Relaxed structures: Hf4ZrN5

In Hf4ZrN5 at 6 GPa, every Hf atom was replaced by Ti or Nb. Each began in the structure of Hf4ZrN5, and the atoms and the lattice relaxed at 6 GPa within its symmetry.

Ti4ZrN5 (R-3m), at 6 GPa, relaxed in PBEsol (VASP):
{"group": "R-3m", "cell": {"a": 3.005, "c": 36.857}, "sites": [["N", "3b", 0, 0, 0.5], ["N", "6c", 0, 0, 0.1021], ["N", "6c", 0, 0, 0.2955], ["Ti", "6c", 0, 0, 0.199], ["Ti", "6c", 0, 0, 0.4029], ["Zr", "3a", 0, 0, 0]]}

Nb4ZrN5 (R-3m), at 6 GPa, relaxed in PBEsol (VASP):
{"group": "R-3m", "cell": {"a": 3.104, "c": 37.888}, "sites": [["N", "3b", 0, 0, 0.5], ["N", "6c", 0, 0, 0.1016], ["N", "6c", 0, 0, 0.2981], ["Nb", "6c", 0, 0, 0.1991], ["Nb", "6c", 0, 0, 0.4013], ["Zr", "3a", 0, 0, 0]]}
